Relaxed structures: SrAl2Si2

Films of SrAl2Si2 with (10-11) faces were cut to different thicknesses. Each has the bulk's composition, and bare surfaces. Indices refer to the conventional cell of the ordered crystal (P-3m1). The in-plane lattice was held at the bulk's, and all atoms relaxed.

The (10-11) surface of SrAl2Si2 (P-3m1), 6.5 Å film, relaxed in PBEsol (VASP):
10
Lattice="4.1774 0 0 -2.0887 8.1736 0 0 0 18.1473" pbc="T T F"
Al 0 6.162 6.908
Si 2.089 7.412 7.123
Sr 2.089 1.546 7.398
Si 0 3.887 7.663
Al 2.089 5.07 8.528
Al 2.089 7.911 9.619
Si 2.089 0.921 10.485
Sr 0 3.261 10.75
Si 2.089 5.569 11.024
Al 0 6.819 11.239

The (10-11) surface of SrAl2Si2 (P-3m1), 9.7 Å film, relaxed in PBEsol (VASP):
15
Lattice="4.1774 0 0 -2.0887 8.1736 0 0 0 21.3918" pbc="T T F"
Al 0 6.17 6.918
Si 2.089 7.412 7.197
Sr 2.089 1.531 7.4
Si 0 3.875 7.594
Al 2.089 5.032 8.493
Al 2.089 7.812 9.717
Si 2.089 0.851 10.436
Sr 0 3.205 10.696
Si 2.089 5.559 10.956
Al 0 6.771 11.674
Al 2.089 1.378 12.898
Si 0 2.535 13.798
Sr 2.089 4.879 13.992
Si 0 7.172 14.194
Al 0 0.24 14.474

The (10-11) surface of SrAl2Si2 (P-3m1), 13.0 Å film, relaxed in PBEsol (VASP):
20
Lattice="4.1774 0 0 -2.0887 8.1736 0 0 0 24.6363" pbc="T T F"
Al 0 6.185 6.904
Si 2.089 7.425 7.204
Sr 2.089 1.536 7.414
Si 0 3.886 7.573
Al 2.089 5.037 8.478
Al 2.089 7.808 9.733
Si 2.089 0.844 10.467
Sr 0 3.194 10.675
Si 2.089 5.542 10.938
Al 0 6.734 11.679
Al 2.089 1.278 12.957
Si 0 2.471 13.698
Sr 2.089 4.818 13.961
Si 0 7.169 14.17
Al 0 0.204 14.903
Al 0 2.976 16.158
Si 2.089 4.126 17.063
Sr 0 6.477 17.222
Si 0 0.588 17.433
Al 2.089 1.828 17.733
